Crystal record: Rb3Li2I5 (Immm)

This crystal was built from Cs3Li2Br5 (Imm2) by replacing Br by I, then replacing Cs by Rb.

r2SCAN: meta-GGA DFT (our DFT code), gave the structure
PBEsol: plane-wave DFT (our DFT code), relaxed for itself
MACE-MPA-0: machine-learned potential, relaxed for itself

Computing times, on virtual CPUs of a shared AMD EPYC server
Method | k-points | One run
r2SCAN (our DFT code) | 5×5×5 | 93 s on 1 CPU
PBEsol (our DFT code) | 5×5×5 | 53 s on 1 CPU
r2SCAN+D3(BJ) (our DFT code) | 5×5×5 | 77 s on 2 CPUs
B3PW91 (VASP) | 3×3×3 | not given
HSE06 (VASP) | 3×3×3 | not given
MACE-MPA-0 | n/a | under 1 s on 1 CPU
One run is the wall time to compute the 10-atom cell from scratch, at fixed geometry with those k-points, plus any analysis of its bands, orbitals and charges, which differs between methods.

Spin-orbit coupling is left out of the properties listed below, though the crystal holds I. The formation energy's elemental references include the I2 molecule. A review of the runs doubts the volume per atom and band gap from r2SCAN (our DFT code) and MACE-MPA-0, as the cell's symmetry or starting geometry may have kept it from a lower structure.

{"space_group": "Immm (No. 71)", "abc_angstrom": [4.558, 6.248, 27.278], "angles": [90, 90, 90], "sites": [["Li", "4i", 0, 0, 0.2838], ["I", "2b", 0.5, 0, 0], ["I", "4j", 0.5, 0, 0.2234], ["I", "4i", 0, 0, 0.3864], ["Rb", "2d", 0, 0.5, 0], ["Rb", "4i", 0, 0, 0.1154]]}

Property | Method and value
Band gap (eV) | r2SCAN gives 4.21, PBEsol gives 3.54
Formation energy (eV/atom) | r2SCAN gives −1.692, PBEsol gives −1.527, MACE-MPA-0 gives −1.492
Volume per atom (Å³) | r2SCAN gives 38.84, PBEsol gives 36.85, MACE-MPA-0 gives 40.04
Bulk modulus (GPa) | PBEsol gives 14
Harmonic-mean electron mass (m_e) | r2SCAN gives 0.318, PBEsol gives 0.291

In r2SCAN the gap is direct; the valence edge is mainly I p; the conduction edge is mainly Rb s and I s. AK13 in the program VASP disagrees on the harmonic-mean electron mass, giving 0.705 m_e.

At 0 K, r2SCAN finds it unstable, with imaginary vibration at the zone centre (down to 69i cm⁻¹).